Relaxed structures: SrNiPb2

Hydrostatic pressure was applied to SrNiPb2. The atoms and the lattice relaxed at each pressure.

SrNiPb2 (Cmcm), relaxed in vdW-DF-cx (SIESTA):
{"group": "Cmcm", "cell": {"a": 4.709, "b": 18.619, "c": 4.76}, "sites": [["Ni", "4c", 0, 0.3142, 0.25], ["Pb", "4c", 0, 0.2519, 0.75], ["Pb", "4c", 0, 0.4499, 0.25], ["Sr", "4c", 0, 0.1101, 0.25]]}

SrNiPb2 (Cmcm), at 1.5 GPa, relaxed in r2SCAN (VASP):
{"group": "Cmcm", "cell": {"a": 4.729, "b": 18.606, "c": 4.725}, "sites": [["Ni", "4c", 0, 0.3151, 0.75], ["Pb", "4c", 0, 0.2517, 0.25], ["Pb", "4c", 0, 0.4507, 0.75], ["Sr", "4c", 0, 0.1085, 0.75]]}

SrNiPb2 (Cmcm), at 1.5 GPa, relaxed in PBEsol (VASP):
{"group": "Cmcm", "cell": {"a": 4.661, "b": 18.515, "c": 4.693}, "sites": [["Ni", "4c", 0, 0.3156, 0.25], ["Pb", "4c", 0, 0.2516, 0.75], ["Pb", "4c", 0, 0.4509, 0.25], ["Sr", "4c", 0, 0.1092, 0.25]]}

SrNiPb2 (Cmcm), at 1.5 GPa, relaxed in vdW-DF-cx (SIESTA):
{"group": "Cmcm", "cell": {"a": 4.653, "b": 18.534, "c": 4.718}, "sites": [["Ni", "4c", 0, 0.3151, 0.25], ["Pb", "4c", 0, 0.2519, 0.75], ["Pb", "4c", 0, 0.4504, 0.25], ["Sr", "4c", 0, 0.1101, 0.25]]}

SrNiPb2 (Cmcm), at 3 GPa, relaxed in r2SCAN (VASP):
{"group": "Cmcm", "cell": {"a": 4.676, "b": 18.512, "c": 4.69}, "sites": [["Ni", "4c", 0, 0.3157, 0.25], ["Pb", "4c", 0, 0.2518, 0.75], ["Pb", "4c", 0, 0.4511, 0.25], ["Sr", "4c", 0, 0.1084, 0.25]]}

SrNiPb2 (Cmcm), at 3 GPa, relaxed in PBEsol (VASP):
{"group": "Cmcm", "cell": {"a": 4.609, "b": 18.428, "c": 4.657}, "sites": [["Ni", "4c", 0, 0.3163, 0.25], ["Pb", "4c", 0, 0.2517, 0.75], ["Pb", "4c", 0, 0.4513, 0.25], ["Sr", "4c", 0, 0.1091, 0.25]]}

SrNiPb2 (Cmcm), at 3 GPa, relaxed in vdW-DF-cx (SIESTA):
{"group": "Cmcm", "cell": {"a": 4.601, "b": 18.45, "c": 4.686}, "sites": [["Ni", "4c", 0, 0.3157, 0.25], ["Pb", "4c", 0, 0.252, 0.75], ["Pb", "4c", 0, 0.4507, 0.25], ["Sr", "4c", 0, 0.11, 0.25]]}

SrNiPb2 (Cmcm), at 4.5 GPa, relaxed in r2SCAN (VASP):
{"group": "Cmcm", "cell": {"a": 4.627, "b": 18.432, "c": 4.657}, "sites": [["Ni", "4c", 0, 0.3163, 0.75], ["Pb", "4c", 0, 0.2518, 0.25], ["Pb", "4c", 0, 0.4513, 0.75], ["Sr", "4c", 0, 0.1084, 0.75]]}

SrNiPb2 (Cmcm), at 4.5 GPa, relaxed in PBEsol (VASP):
{"group": "Cmcm", "cell": {"a": 4.562, "b": 18.349, "c": 4.625}, "sites": [["Ni", "4c", 0, 0.3168, 0.25], ["Pb", "4c", 0, 0.2517, 0.75], ["Pb", "4c", 0, 0.4516, 0.25], ["Sr", "4c", 0, 0.1091, 0.25]]}

SrNiPb2 (Cmcm), at 4.5 GPa, relaxed in vdW-DF-cx (SIESTA):
{"group": "Cmcm", "cell": {"a": 4.557, "b": 18.376, "c": 4.655}, "sites": [["Ni", "4c", 0, 0.3163, 0.25], ["Pb", "4c", 0, 0.2522, 0.75], ["Pb", "4c", 0, 0.4511, 0.25], ["Sr", "4c", 0, 0.1098, 0.25]]}
